Relaxed structures from a DFT study of Pb on Zr's site in ZrO2 (P21/c)

They can include metastable forms and reference structures, such as a clean host or a free molecule. Learned potentials proposed many of the starting structures, and made any amorphous part.

A periodic cell (O96PbZr47, charge -1, atomic moments summing to 0.9 μB), relaxed in r2SCAN:
144
Lattice="-4.2916 10.4506 -5.2504 -4.2916 -10.4506 -5.2504 -6.8758 0 10.5295" pbc="T T T"
Pb -7.631 0.162 -8.982
O -8.875 -1.453 -7.707
O -6.929 -4.364 -7.059
O -6.887 0.878 -6.907
Zr -10.35 -0.218 -6.761
Zr -8.116 -2.855 -6.34
Zr -8.12 2.386 -6.332
O -6.373 -1.762 -6.074
O -6.379 3.492 -6.059
O -4.614 -9.103 -5.483
O -4.53 -3.95 -5.368
O -4.537 6.463 -5.369
O -9.695 1.253 -5.316
O -4.514 1.272 -5.345
O -9.205 -1.275 -5.109
O -7.362 -3.489 -4.41
O -7.386 1.778 -4.375
O -7.378 6.961 -4.429
Zr -5.628 -2.397 -4.151
Zr -5.653 8.039 -4.152
Zr -5.606 -7.636 -4.147
Zr -10.776 -2.395 -4.133
Zr -5.629 2.832 -4.143
Zr -8.536 -5.021 -3.716
Zr -3.382 -5.007 -3.729
Zr -8.548 0.217 -3.709
Zr -3.391 0.224 -3.723
Zr -8.546 5.435 -3.719
Zr -3.39 5.44 -3.734
O -6.801 -6.104 -3.44
O -11.952 -0.87 -3.423
O -6.809 -0.865 -3.447
O -6.808 4.362 -3.438
O -10.11 -3.887 -2.729
O -4.969 -3.883 -2.742
O -10.124 1.342 -2.706
O -4.978 1.341 -2.735
O -4.973 6.523 -2.748
O -5.075 -9.04 -2.64
O -4.453 -6.555 -2.513
O -9.636 -1.35 -2.49
O -4.491 -1.347 -2.515
O -9.626 3.874 -2.502
O -4.483 3.868 -2.511
O -7.79 -4.373 -1.793
O -2.639 -4.353 -1.803
O -7.801 0.849 -1.777
O -12.949 0.856 -1.777
O -2.655 0.867 -1.814
O -7.794 6.089 -1.792
Zr -6.05 -5.459 -1.524
Zr -11.214 -0.225 -1.494
Zr -6.055 -0.22 -1.52
Zr -6.056 5.001 -1.521
Zr -8.963 -2.84 -1.095
Zr -3.834 -2.835 -1.107
Zr -8.973 2.386 -1.083
Zr -3.82 2.393 -1.094
Zr -8.967 7.62 -1.087
O -7.231 -6.983 -0.812
O -12.391 -1.754 -0.797
O -7.231 -1.758 -0.821
O -2.148 -1.723 -0.823
O -7.235 3.467 -0.817
O -2.109 3.504 -0.818
O -7.248 8.705 -0.794
O -10.529 -3.976 -0.105
O -5.407 -3.968 -0.109
O -10.546 1.262 -0.085
O -5.4 1.264 -0.109
O -10.542 6.495 -0.094
O -5.397 6.485 -0.104
O -10.055 -6.501 0.128
O -4.916 -6.498 0.122
O -10.049 -1.28 0.129
O -4.922 -1.27 0.119
O -10.041 3.963 0.127
O -4.916 3.954 0.119
O -8.22 -8.704 0.841
O -8.221 -3.479 0.835
O -8.223 1.742 0.841
O -3.079 1.752 0.83
O -13.366 1.898 0.813
O -8.219 6.966 0.841
O -13.381 -3.468 0.851
Zr -6.483 -7.629 1.118
Zr -11.605 -2.427 1.119
Zr -6.485 -2.397 1.111
Zr -11.626 2.844 1.116
Zr -6.487 2.824 1.109
Zr -9.389 -5.018 1.539
Zr -4.249 0.216 1.528
Zr -9.397 5.443 1.547
Zr -9.408 0.21 1.552
O -7.652 -6.087 1.806
O -7.656 -0.862 1.81
O -2.527 -0.866 1.805
O -12.788 4.4 1.816
O -7.66 4.355 1.814
O -12.618 -0.874 1.866
O -10.966 -3.895 2.532
O -5.82 -3.882 2.52
O -5.829 1.344 2.517
O -10.964 1.355 2.55
O -10.968 6.576 2.535
O -5.34 -1.353 2.746
O -5.336 3.872 2.748
O -10.484 9.107 2.733
O -10.49 -6.568 2.754
O -10.407 -1.362 2.787
O -10.482 3.888 2.768
O -8.637 -4.358 3.458
O -3.529 0.839 3.47
O -8.641 0.867 3.469
O -8.643 6.078 3.469
Zr -6.901 -5.441 3.74
Zr -6.909 -0.22 3.737
Zr -6.91 4.998 3.736
Zr -12.071 -5.447 3.754
Zr -12.035 -0.228 3.789
Zr -12.073 5 3.753
Zr -9.829 -8.047 4.159
Zr -9.816 -2.841 4.175
Zr -9.827 2.395 4.175
Zr -4.675 2.387 4.158
Zr -9.84 7.616 4.165
O -8.067 -6.957 4.415
O -8.086 3.473 4.445
O -8.078 -1.75 4.45
O -6.247 1.266 5.141
O -11.013 9.077 5.28
O -10.929 -6.471 5.379
O -10.92 -1.27 5.399
O -5.761 -1.267 5.373
O -10.915 3.945 5.393
O -9.076 -3.473 6.1
O -9.069 1.741 6.096
Zr -7.337 -2.391 6.371
Zr -7.34 2.829 6.37
Zr -5.106 0.214 6.787
O -8.531 -0.867 7.072
O -8.525 4.354 7.076
O -6.673 1.338 7.748
Zr -7.787 -0.219 8.988

A periodic cell (O96PbZr47, charge +1, atomic moments summing to 0.9 μB), relaxed in r2SCAN:
144
Lattice="-4.2916 10.4506 -5.2504 -4.2916 -10.4506 -5.2504 -6.8758 0 10.5295" pbc="T T T"
Pb -7.668 0.062 -9.066
O -8.824 -1.403 -7.743
O -6.927 -4.327 -7.062
O -6.658 1.097 -7.074
Zr -10.359 -0.203 -6.757
Zr -8.133 2.488 -6.371
Zr -8.125 -2.829 -6.342
O -6.403 -1.636 -6.082
O -6.424 3.595 -5.997
O -4.497 -9.095 -5.467
O -4.538 -3.959 -5.368
O -4.54 6.465 -5.362
O -4.495 1.241 -5.34
O -9.691 1.284 -5.337
O -9.208 -1.256 -5.123
O -7.326 1.688 -4.507
O -7.349 -3.476 -4.444
O -7.389 6.934 -4.433
Zr -5.69 8.023 -4.152
Zr -5.618 -7.618 -4.133
Zr -10.783 -2.374 -4.131
Zr -5.635 -2.377 -4.145
Zr -5.636 2.837 -4.145
Zr -8.546 -5 -3.729
Zr -3.389 -4.988 -3.726
Zr -8.545 0.23 -3.722
Zr -3.395 0.227 -3.71
Zr -8.566 5.427 -3.692
Zr -3.405 5.444 -3.735
O -6.824 -6.102 -3.441
O -6.826 -0.881 -3.422
O -11.965 -0.848 -3.405
O -6.848 4.309 -3.392
O -4.996 -9.066 -2.66
O -10.122 -3.876 -2.734
O -4.984 -3.851 -2.739
O -10.13 1.338 -2.698
O -4.969 1.353 -2.727
O -4.984 6.546 -2.738
O -4.512 -6.496 -2.51
O -9.643 -1.337 -2.496
O -4.495 -1.325 -2.515
O -9.659 3.866 -2.464
O -4.481 3.888 -2.508
O -7.803 -4.341 -1.812
O -2.645 -4.329 -1.819
O -7.786 0.892 -1.809
O -2.63 0.891 -1.821
O -7.792 6.1 -1.793
O -13.004 0.858 -1.687
Zr -6.088 -5.426 -1.515
Zr -11.228 -0.209 -1.484
Zr -6.062 -0.214 -1.512
Zr -6.062 5.001 -1.511
Zr -8.969 -2.811 -1.101
Zr -3.857 -2.829 -1.107
Zr -8.976 2.381 -1.066
Zr -3.819 2.404 -1.096
Zr -8.977 7.61 -1.085
O -7.255 -6.945 -0.777
O -12.394 -1.76 -0.803
O -7.242 -1.741 -0.8
O -2.168 -1.717 -0.822
O -7.258 3.487 -0.786
O -2.08 3.501 -0.814
O -7.253 8.717 -0.791
O -12.456 3.349 -0.626
O -10.535 -3.955 -0.11
O -5.421 -3.967 -0.095
O -5.386 1.274 -0.105
O -10.547 6.47 -0.087
O -5.396 6.503 -0.105
O -10.589 1.276 -0.043
O -10.055 -6.481 0.119
O -4.916 -6.503 0.13
O -10.053 -1.27 0.124
O -4.923 -1.27 0.123
O -4.914 3.96 0.116
O -10.079 3.944 0.176
O -8.216 -3.496 0.844
O -8.218 1.731 0.839
O -3.045 1.733 0.814
O -8.227 -8.711 0.854
O -13.4 -3.433 0.862
O -8.226 6.983 0.85
Zr -6.493 -7.642 1.126
Zr -11.608 -2.444 1.096
Zr -6.477 -2.408 1.124
Zr -6.48 2.829 1.114
Zr -11.563 2.861 1.256
Zr -9.383 -5.01 1.527
Zr -9.371 0.198 1.544
Zr -4.247 0.218 1.527
Zr -9.381 5.46 1.553
O -7.643 -0.871 1.816
O -2.524 -0.872 1.82
O -12.57 -0.803 1.833
O -12.771 4.439 1.799
O -7.662 4.358 1.818
O -7.71 -6.166 1.904
O -13.482 2.086 2.336
O -10.956 -3.899 2.525
O -5.858 -3.919 2.55
O -5.821 1.339 2.517
O -10.962 6.58 2.539
O -10.898 1.338 2.575
O -10.525 -6.56 2.719
O -5.327 -1.368 2.747
O -5.333 3.878 2.741
O -10.49 9.109 2.731
O -10.393 -1.384 2.785
O -10.486 3.883 2.784
O -8.667 -4.438 3.505
O -8.629 0.843 3.487
O -3.507 0.874 3.459
O -8.647 6.072 3.479
Zr -6.895 -0.226 3.741
Zr -6.897 5.011 3.727
Zr -6.946 -5.503 3.8
Zr -12.101 -5.418 3.75
Zr -11.895 -0.283 3.784
Zr -12.086 5.035 3.764
Zr -9.921 -7.985 4.031
Zr -9.789 -2.873 4.186
Zr -9.805 2.385 4.198
Zr -4.682 2.395 4.161
Zr -9.838 7.612 4.155
O -8.059 -1.785 4.437
O -8.08 3.473 4.43
O -6.244 1.269 5.136
O -11.049 9.059 5.257
O -10.889 -6.508 5.391
O -10.889 -1.301 5.401
O -5.762 -1.267 5.379
O -10.925 3.936 5.395
O -9.08 -3.466 6.105
O -9.069 1.746 6.099
Zr -7.358 2.843 6.334
Zr -7.332 -2.399 6.368
Zr -5.116 0.205 6.787
O -8.532 -0.872 7.071
O -8.535 4.379 7.066
O -6.694 1.351 7.72
Zr -7.805 -0.237 8.963

A periodic cell (O48PbZr23, charge +2), relaxed in HSE06:
72
Lattice="6.0144 -5.2253 -5.2696 6.0144 5.2253 -5.2696 3.4302 0 10.5104" pbc="T T T"
O 8.53 0.844 -7.098
Zr 10.19 -0.274 -6.757
Zr 7.347 2.368 -6.404
O 8.997 -1.852 -5.924
O 10.905 1.29 -5.415
O 6.277 -1.305 -5.167
O 6.168 3.867 -5.225
O 11.373 -1.254 -5.148
O 8.087 1.746 -4.494
Zr 9.807 2.805 -4.206
Zr 9.921 -2.349 -4.072
Zr 6.925 0.221 -3.759
Zr 12.087 0.247 -3.789
O 8.687 -0.817 -3.46
O 8.006 -3.412 -3.397
O 5.333 1.317 -2.757
O 10.544 1.356 -2.791
O 5.383 -3.953 -2.713
O 5.783 -1.328 -2.548
O 10.98 -1.332 -2.528
O 5.773 3.833 -2.497
O 8.005 -3.942 -2.036
O 7.701 0.951 -1.892
O 12.902 0.963 -1.946
O 2.479 0.893 -1.78
Zr 9.394 -0.182 -1.558
Zr 14.526 -0.245 -1.613
Zr 4.204 -0.196 -1.539
Zr 6.423 -2.743 -1.129
Zr 6.494 2.367 -1.109
O 3.034 -1.732 -0.814
O 8.133 -1.597 -0.79
O 8.164 3.615 -0.813
O 10.11 1.289 -0.167
O 4.901 1.28 -0.107
O 5.373 -1.278 0.087
O 10.516 -1.276 0.08
O 7.315 -3.623 0.58
O 12.481 1.645 0.736
O 7.288 1.684 0.734
Zr 8.942 -2.387 1.008
Zr 8.971 2.831 1.06
Pb 0.796 0.03 1.473
Zr 6.086 0.214 1.497
Zr 11.226 0.212 1.477
O 7.725 -0.974 1.846
O 2.65 -0.846 1.831
O 7.74 4.281 1.835
O 12.878 -0.985 1.895
O 9.623 -3.877 2.428
O 4.574 1.348 2.5
O 9.664 1.331 2.452
O 4.951 -1.34 2.736
O 10.081 -1.332 2.674
O 10.085 3.877 2.706
O 6.862 0.913 3.385
Zr 3.49 -0.253 3.727
Zr 8.519 -0.213 3.7
Zr 10.702 -2.754 3.98
Zr 5.664 -2.844 4.135
Zr 5.639 2.389 4.142
O 7.359 -1.71 4.489
O 7.295 3.543 4.48
O 9.371 -3.949 5.091
O 4.083 1.249 5.103
O 9.206 1.239 5.108
O 4.539 -1.289 5.361
O 6.38 1.677 6.034
Zr 8.114 -2.376 6.347
Zr 8.046 2.764 6.344
Zr 5.177 0.193 6.775
O 6.886 -0.914 7.092

A periodic cell (O48PbZr23, charge +1, net moment 1 μB), relaxed in HSE06:
72
Lattice="6.0144 -5.2253 -5.2696 6.0144 5.2253 -5.2696 3.4302 0 10.5104" pbc="T T T"
O 8.49 0.798 -7.07
Zr 10.204 -0.262 -6.771
Zr 7.337 2.374 -6.408
O 8.99 -1.883 -5.917
O 10.927 1.26 -5.415
O 6.131 3.814 -5.297
O 6.292 -1.311 -5.161
O 11.368 -1.269 -5.138
O 8.066 1.795 -4.475
Zr 9.848 2.781 -4.232
Zr 9.896 -2.348 -4.065
Zr 6.918 0.23 -3.771
Zr 12.088 0.246 -3.796
O 8.705 -0.763 -3.506
O 7.975 -3.175 -3.018
O 5.325 1.32 -2.762
O 10.539 1.351 -2.79
O 5.282 -3.885 -2.684
O 5.789 -1.293 -2.56
O 10.964 -1.339 -2.53
O 5.734 3.812 -2.486
O 7.95 -4.105 -1.903
O 7.684 0.936 -1.881
O 12.883 0.929 -1.934
O 2.461 0.872 -1.775
Zr 9.392 -0.174 -1.567
Zr 14.536 -0.248 -1.614
Zr 4.206 -0.207 -1.547
Zr 6.461 -2.752 -1.195
Zr 6.473 2.371 -1.117
O 3.049 -1.761 -0.848
O 8.165 -1.621 -0.813
O 8.179 3.594 -0.845
O 10.096 1.284 -0.171
O 4.888 1.273 -0.108
O 5.391 -1.283 0.059
O 10.517 -1.272 0.081
O 7.274 -3.559 0.646
O 7.271 1.699 0.738
O 12.454 1.66 0.757
Zr 8.934 -2.39 1.007
Zr 8.966 2.826 1.047
Pb 0.887 0.031 1.442
Zr 6.079 0.206 1.485
Zr 11.216 0.209 1.482
O 7.752 -0.931 1.816
O 2.852 -0.829 1.799
O 7.749 4.29 1.812
O 12.866 -0.975 1.881
O 9.627 -3.882 2.401
O 9.651 1.34 2.448
O 4.564 1.339 2.498
O 5.056 -1.359 2.748
O 10.07 -1.338 2.671
O 10.095 3.876 2.677
O 6.855 0.913 3.386
Zr 3.548 -0.288 3.724
Zr 8.51 -0.216 3.702
Zr 10.682 -2.762 3.972
Zr 5.684 -2.859 4.138
Zr 5.634 2.393 4.145
O 7.364 -1.714 4.475
O 7.256 3.564 4.473
O 9.271 -3.893 5.009
O 4.098 1.237 5.102
O 9.2 1.216 5.109
O 4.551 -1.303 5.354
O 6.386 1.686 6.037
Zr 8.053 2.786 6.338
Zr 8.132 -2.401 6.354
Zr 5.188 0.19 6.769
O 6.896 -0.908 7.076

A periodic cell (O48PbZr23), relaxed in HSE06:
72
Lattice="6.0144 -5.2253 -5.2696 6.0144 5.2253 -5.2696 3.4302 0 10.5104" pbc="T T T"
O 8.532 0.874 -7.092
Zr 10.252 -0.225 -6.8
Zr 7.34 -2.826 -6.388
Zr 7.351 2.391 -6.376
O 9.078 -1.739 -6.083
O 10.932 1.265 -5.4
O 6.243 -1.255 -5.153
O 11.399 -1.27 -5.155
O 6.223 3.952 -5.169
O 8.096 -3.434 -4.483
O 8.097 1.748 -4.46
Zr 9.834 -2.388 -4.172
Zr 9.844 2.812 -4.184
Zr 12.07 0.218 -3.759
Zr 6.917 0.219 -3.743
O 8.653 -0.862 -3.455
O 5.344 1.329 -2.76
O 10.502 1.342 -2.77
O 5.328 -3.879 -2.746
O 5.818 -1.349 -2.519
O 10.971 -1.34 -2.526
O 5.794 3.84 -2.506
O 7.699 -4.343 -1.778
O 2.52 0.877 -1.827
O 7.672 0.875 -1.834
O 12.817 0.873 -1.85
Zr 14.541 -0.209 -1.569
Zr 4.244 -0.221 -1.535
Zr 9.402 -0.216 -1.547
Zr 6.49 -2.823 -1.103
Zr 6.493 2.381 -1.101
O 3.058 -1.737 -0.811
O 8.217 -1.73 -0.82
O 8.22 3.481 -0.823
O 4.92 1.264 -0.124
O 10.071 1.271 -0.139
O 5.388 -1.271 0.11
O 10.541 -1.265 0.101
O 7.232 -3.47 0.81
O 7.242 1.734 0.804
O 12.394 1.738 0.786
Zr 8.966 -2.385 1.084
Zr 8.967 2.83 1.085
Pb 0.918 0.184 1.54
Zr 6.052 0.216 1.525
Zr 11.211 0.222 1.506
O 2.717 -0.875 1.832
O 7.782 -0.871 1.81
O 12.929 -0.881 1.801
O 7.782 4.354 1.797
O 9.642 -3.879 2.475
O 9.642 1.346 2.489
O 4.494 1.351 2.508
O 10.102 -1.338 2.727
O 10.103 3.88 2.731
O 4.971 -1.347 2.754
O 6.811 0.879 3.429
Zr 8.536 -0.213 3.715
Zr 3.418 -0.221 3.761
Zr 5.626 2.398 4.146
Zr 5.632 -2.836 4.151
O 7.35 -1.731 4.438
O 7.355 3.485 4.432
O 9.181 -3.928 5.069
O 4.064 1.273 5.138
O 9.21 1.277 5.12
O 4.528 -1.27 5.38
O 6.378 1.733 6.055
Zr 8.111 -2.388 6.339
Zr 8.088 2.821 6.347
Zr 5.195 0.217 6.785
O 6.92 -0.882 7.071

A periodic cell (O48PbZr23, charge -1, net moment 1 μB), relaxed in HSE06:
72
Lattice="6.0144 -5.2253 -5.2696 6.0144 5.2253 -5.2696 3.4302 0 10.5104" pbc="T T T"
O 8.507 0.85 -7.084
Zr 10.265 -0.214 -6.814
Zr 7.35 -2.819 -6.385
Zr 7.338 2.392 -6.381
O 9.086 -1.719 -6.108
O 10.939 1.249 -5.368
O 6.166 3.86 -5.266
O 6.248 -1.256 -5.155
O 11.414 -1.266 -5.146
O 8.113 -3.345 -4.497
O 8.087 1.767 -4.452
Zr 9.838 -2.371 -4.188
Zr 9.861 2.801 -4.179
Zr 6.915 0.217 -3.749
Zr 12.068 0.219 -3.748
O 8.67 -0.831 -3.461
O 5.341 1.3 -2.772
O 10.498 1.345 -2.754
O 5.249 -3.815 -2.671
O 5.846 -1.336 -2.523
O 10.966 -1.334 -2.521
O 5.721 3.772 -2.473
O 2.522 0.867 -1.822
O 7.669 0.875 -1.829
O 12.81 0.865 -1.842
O 7.721 -4.337 -1.692
Zr 14.548 -0.215 -1.569
Zr 4.252 -0.234 -1.544
Zr 9.396 -0.214 -1.543
Zr 6.486 -2.839 -1.103
Zr 6.477 2.372 -1.102
O 3.058 -1.744 -0.813
O 8.218 -1.727 -0.82
O 8.217 3.468 -0.828
O 4.916 1.257 -0.127
O 10.069 1.271 -0.135
O 5.391 -1.274 0.104
O 10.535 -1.263 0.104
O 7.218 -3.448 0.844
O 7.235 1.736 0.813
O 12.386 1.748 0.796
Zr 8.966 -2.388 1.084
Zr 8.965 2.828 1.078
Pb 0.95 0.166 1.522
Zr 6.05 0.209 1.531
Zr 11.212 0.223 1.51
O 7.793 -0.86 1.803
O 12.93 -0.863 1.772
O 7.787 4.358 1.792
O 2.823 -0.886 1.859
O 9.655 -3.886 2.456
O 4.496 1.357 2.505
O 9.631 1.351 2.488
O 10.098 -1.342 2.724
O 10.116 3.88 2.701
O 5.042 -1.352 2.765
O 6.813 0.884 3.429
Zr 8.534 -0.219 3.719
Zr 3.419 -0.227 3.764
Zr 5.619 2.399 4.145
Zr 5.642 -2.834 4.154
O 7.343 -1.717 4.446
O 7.301 3.505 4.425
O 9.132 -3.879 5.003
O 9.205 1.249 5.119
O 4.074 1.275 5.142
O 4.525 -1.269 5.372
O 6.383 1.727 6.054
Zr 8.131 -2.408 6.348
Zr 8.088 2.82 6.336
Zr 5.201 0.212 6.78
O 6.928 -0.889 7.072

A periodic cell (O48PbZr23, charge -2), relaxed in HSE06:
72
Lattice="6.0144 -5.2253 -5.2696 6.0144 5.2253 -5.2696 3.4302 0 10.5104" pbc="T T T"
O 8.487 0.821 -7.083
Zr 10.278 -0.21 -6.833
Zr 7.368 -2.821 -6.38
Zr 7.337 2.392 -6.399
O 9.1 -1.707 -6.143
O 10.952 1.231 -5.353
O 6.262 -1.261 -5.167
O 11.431 -1.267 -5.149
O 8.129 -3.267 -4.513
O 8.078 1.791 -4.451
Zr 9.838 -2.366 -4.209
Zr 9.876 2.796 -4.186
Zr 6.922 0.212 -3.765
Zr 12.072 0.218 -3.748
O 8.696 -0.798 -3.482
O 5.343 1.266 -2.791
O 10.498 1.349 -2.752
O 5.188 -3.764 -2.62
O 5.878 -1.335 -2.543
O 10.965 -1.327 -2.527
O 5.649 3.701 -2.45
O 2.53 0.853 -1.828
O 7.67 0.865 -1.832
O 12.809 0.856 -1.847
O 7.743 -4.34 -1.613
Zr 4.264 -0.248 -1.562
Zr 9.399 -0.213 -1.55
Zr 14.558 -0.223 -1.583
Zr 6.492 -2.855 -1.109
Zr 6.472 2.357 -1.111
O 8.221 3.449 -0.852
O 3.068 -1.76 -0.834
O 8.228 -1.73 -0.833
O 4.918 1.246 -0.137
O 10.073 1.27 -0.142
O 5.406 -1.28 0.081
O 10.534 -1.262 0.098
O 7.236 1.735 0.81
O 12.385 1.755 0.798
O 7.211 -3.427 0.869
Zr 8.973 -2.394 1.075
Zr 8.968 2.822 1.057
Pb 0.975 0.126 1.488
Zr 6.05 0.197 1.53
Zr 11.22 0.22 1.501
O 12.941 -0.845 1.737
O 7.815 -0.846 1.781
O 7.795 4.357 1.776
O 2.961 -0.878 1.859
O 9.671 -3.897 2.432
O 4.511 1.364 2.496
O 9.63 1.354 2.475
O 10.103 -1.351 2.714
O 10.136 3.879 2.657
O 5.143 -1.362 2.768
O 6.829 0.89 3.421
Zr 3.416 -0.227 3.742
Zr 8.54 -0.23 3.708
Zr 5.66 -2.834 4.146
Zr 5.619 2.399 4.13
O 7.35 -1.707 4.446
O 7.248 3.532 4.416
O 9.097 -3.846 4.941
O 9.21 1.215 5.109
O 4.093 1.275 5.137
O 9.54 3.772 5.135
O 4.525 -1.269 5.35
O 6.396 1.721 6.043
Zr 8.152 -2.426 6.342
Zr 8.091 2.816 6.314
Zr 5.212 0.203 6.766
O 6.944 -0.896 7.057

A periodic cell (O48PbZr23, charge +1, net moment 1 μB), relaxed in HSE06:
72
Lattice="6.0144 -5.2253 -5.2696 6.0144 5.2253 -5.2696 3.4302 0 10.5104" pbc="T T T"
O 8.518 0.873 -7.1
Zr 10.222 -0.219 -6.798
Zr 7.347 2.384 -6.375
O 9.08 -1.731 -6.058
O 10.934 1.276 -5.404
O 6.266 -1.289 -5.156
O 11.437 -1.243 -5.157
O 6.203 3.922 -5.161
O 8.181 -3.501 -4.502
O 8.104 1.718 -4.463
Zr 9.973 -2.327 -4.164
Zr 9.831 2.812 -4.192
Zr 12.102 0.255 -3.754
Zr 6.915 0.203 -3.747
O 8.623 -0.976 -3.448
O 5.316 -3.889 -2.754
O 5.35 1.306 -2.758
O 10.506 1.341 -2.777
O 5.803 -1.354 -2.525
O 11 -1.317 -2.532
O 5.763 3.811 -2.491
O 7.69 0.868 -1.859
O 7.701 -4.305 -1.845
O 12.838 0.9 -1.849
O 2.501 0.888 -1.742
Zr 14.54 -0.214 -1.558
Zr 4.237 -0.222 -1.522
Zr 9.41 -0.221 -1.548
Zr 6.484 -2.811 -1.111
Zr 6.516 2.361 -1.112
O 3.056 -1.753 -0.817
O 8.208 -1.71 -0.814
O 8.217 3.497 -0.839
O 4.914 1.281 -0.116
O 10.07 1.274 -0.147
O 5.381 -1.262 0.104
O 10.54 -1.261 0.086
O 7.247 -3.469 0.784
O 7.24 1.736 0.796
O 12.391 1.744 0.781
Zr 8.964 -2.375 1.064
Zr 8.962 2.835 1.084
Zr 6.055 0.212 1.527
Zr 11.21 0.23 1.495
Pb 0.842 0.102 1.576
O 7.772 -0.875 1.814
O 12.923 -0.883 1.8
O 2.699 -0.848 1.796
O 7.792 4.361 1.806
O 9.644 -3.862 2.477
O 4.512 1.376 2.508
O 9.637 1.352 2.486
O 4.949 -1.338 2.749
O 10.099 -1.324 2.707
O 10.101 3.887 2.741
O 6.809 0.878 3.436
Zr 3.409 -0.206 3.742
Zr 8.522 -0.204 3.71
Zr 5.626 -2.825 4.147
Zr 10.743 -2.777 4.068
Zr 5.627 2.397 4.156
O 7.354 -1.726 4.446
O 7.35 3.481 4.441
O 9.238 -3.935 5.095
O 4.054 1.27 5.131
O 9.205 1.254 5.129
O 4.521 -1.261 5.381
O 6.35 1.729 6.079
Zr 8.091 -2.383 6.34
Zr 8.06 2.792 6.357
Zr 5.174 0.201 6.794
O 6.907 -0.868 7.085

A periodic cell (O48PbZr23, charge +2), relaxed in DD-RSH-CAM:
72
Lattice="6.0144 -5.2253 -5.2696 6.0144 5.2253 -5.2696 3.4302 0 10.5104" pbc="T T T"
O 8.55 0.867 -7.123
Zr 10.187 -0.275 -6.754
Zr 7.351 2.367 -6.404
O 8.987 -1.836 -5.908
O 10.919 1.295 -5.422
O 6.259 -1.307 -5.159
O 6.155 3.863 -5.209
O 11.358 -1.25 -5.136
O 8.107 1.717 -4.521
Zr 9.803 2.806 -4.203
Zr 9.916 -2.344 -4.066
Zr 6.929 0.223 -3.761
Zr 12.093 0.251 -3.791
O 8.029 -3.45 -3.439
O 8.67 -0.838 -3.431
O 5.348 1.313 -2.77
O 10.558 1.355 -2.801
O 5.404 -3.955 -2.722
O 5.77 -1.33 -2.54
O 10.963 -1.334 -2.517
O 5.757 3.835 -2.486
O 8.02 -3.917 -2.061
O 12.916 0.982 -1.968
O 7.712 0.969 -1.912
O 2.496 0.916 -1.806
Zr 9.387 -0.182 -1.553
Zr 14.52 -0.246 -1.608
Zr 4.2 -0.197 -1.539
Zr 6.426 -2.741 -1.127
Zr 6.499 2.367 -1.111
O 3.016 -1.706 -0.786
O 8.119 -1.58 -0.766
O 8.154 3.625 -0.79
O 10.126 1.29 -0.176
O 4.918 1.28 -0.118
O 5.36 -1.282 0.095
O 10.5 -1.277 0.092
O 7.327 -3.635 0.56
O 12.496 1.628 0.713
O 7.301 1.67 0.714
Zr 8.937 -2.384 1.012
Zr 8.966 2.834 1.063
Pb 0.79 0.023 1.477
Zr 6.093 0.217 1.495
Zr 11.232 0.215 1.475
O 7.713 -0.988 1.866
O 12.863 -1.003 1.914
O 2.62 -0.877 1.864
O 7.728 4.268 1.855
O 9.64 -3.874 2.417
O 9.681 1.334 2.441
O 4.59 1.346 2.489
O 4.936 -1.338 2.746
O 10.068 -1.329 2.687
O 10.071 3.882 2.719
O 6.879 0.934 3.361
Zr 3.482 -0.253 3.729
Zr 8.514 -0.214 3.703
Zr 10.706 -2.754 3.977
Zr 5.668 -2.844 4.131
Zr 5.643 2.386 4.138
O 7.341 -1.688 4.51
O 7.28 3.56 4.5
O 9.39 -3.956 5.081
O 9.222 1.24 5.096
O 4.096 1.251 5.09
O 4.521 -1.286 5.371
O 6.396 1.655 6.008
Zr 8.109 -2.373 6.347
Zr 8.037 2.763 6.347
Zr 5.18 0.195 6.772
O 6.873 -0.932 7.114

A periodic cell (O48PbZr23, charge +1, net moment 1 μB), relaxed in DD-RSH-CAM:
72
Lattice="6.0144 -5.2253 -5.2696 6.0144 5.2253 -5.2696 3.4302 0 10.5104" pbc="T T T"
O 8.508 0.823 -7.098
Zr 10.199 -0.264 -6.768
Zr 7.341 2.375 -6.409
O 8.985 -1.875 -5.904
O 10.94 1.266 -5.424
O 6.114 3.805 -5.283
O 6.277 -1.313 -5.158
O 11.359 -1.265 -5.127
O 8.082 1.773 -4.5
Zr 9.842 2.782 -4.232
Zr 9.895 -2.34 -4.057
Zr 6.925 0.227 -3.773
Zr 12.098 0.253 -3.799
O 8.701 -0.769 -3.484
O 7.986 -3.19 -3.047
O 5.342 1.315 -2.775
O 10.554 1.349 -2.805
O 5.303 -3.886 -2.693
O 5.779 -1.296 -2.548
O 10.951 -1.335 -2.518
O 5.71 3.806 -2.473
O 12.903 0.954 -1.959
O 7.956 -4.09 -1.913
O 7.695 0.956 -1.903
O 2.478 0.897 -1.799
Zr 14.532 -0.25 -1.608
Zr 9.384 -0.171 -1.564
Zr 4.205 -0.21 -1.547
Zr 6.461 -2.756 -1.192
Zr 6.477 2.366 -1.118
O 3.034 -1.737 -0.824
O 8.149 -1.61 -0.805
O 8.17 3.6 -0.824
O 10.114 1.286 -0.183
O 4.901 1.273 -0.117
O 5.378 -1.289 0.068
O 10.499 -1.275 0.091
O 7.289 -3.572 0.622
O 12.472 1.641 0.731
O 7.285 1.68 0.717
Zr 8.927 -2.384 1.004
Zr 8.963 2.828 1.051
Pb 0.87 0.019 1.457
Zr 6.078 0.208 1.486
Zr 11.222 0.21 1.477
O 2.824 -0.855 1.831
O 7.735 -0.949 1.837
O 7.735 4.271 1.837
O 12.848 -0.999 1.906
O 9.645 -3.875 2.387
O 9.669 1.339 2.435
O 4.574 1.338 2.491
O 10.055 -1.335 2.684
O 10.08 3.88 2.69
O 5.038 -1.354 2.765
O 6.873 0.937 3.359
Zr 3.536 -0.284 3.731
Zr 8.502 -0.215 3.703
Zr 10.688 -2.759 3.967
Zr 5.688 -2.859 4.132
Zr 5.639 2.389 4.142
O 7.348 -1.692 4.498
O 7.237 3.586 4.499
O 9.295 -3.895 4.997
O 4.115 1.239 5.093
O 9.22 1.213 5.095
O 4.533 -1.3 5.365
O 6.404 1.66 6.01
Zr 8.044 2.784 6.342
Zr 8.133 -2.4 6.353
Zr 5.194 0.191 6.769
O 6.886 -0.929 7.098
